Relaxed structures: GaAl3As4

In GaAl3As4, every Ga atom was replaced by B or In. Each began in the structure of GaAl3As4, and the atoms and the lattice relaxed within its symmetry.

BAl3As4 (P-4m2), relaxed in PBE (VASP):
{"group": "P-4m2", "cell": {"a": 3.867, "c": 11.252}, "sites": [["Al", "1d", 0, 0, 0.5], ["Al", "2f", 0.5, 0.5, 0.235], ["As", "2g", 0, 0.5, 0.1007], ["As", "2g", 0, 0.5, 0.6326], ["B", "1a", 0, 0, 0]]}

InAl3As4 (P-4m2), relaxed in PBE (VASP):
{"group": "P-4m2", "cell": {"a": 4.13, "c": 11.686}, "sites": [["Al", "1d", 0, 0, 0.5], ["Al", "2f", 0.5, 0.5, 0.2591], ["As", "2g", 0, 0.5, 0.1407], ["As", "2g", 0, 0.5, 0.6204], ["In", "1a", 0, 0, 0]]}

InAl3As4 (P-4m2), held on the lattice of GaAl3As4, relaxed in PBE (VASP):
{"group": "P-4m2", "cell": {"a": 4.062, "c": 11.445}, "sites": [["Al", "1d", 0, 0, 0.5], ["Al", "2f", 0.5, 0.5, 0.2593], ["As", "2g", 0, 0.5, 0.1411], ["As", "2g", 0, 0.5, 0.6203], ["In", "1a", 0, 0, 0]]}
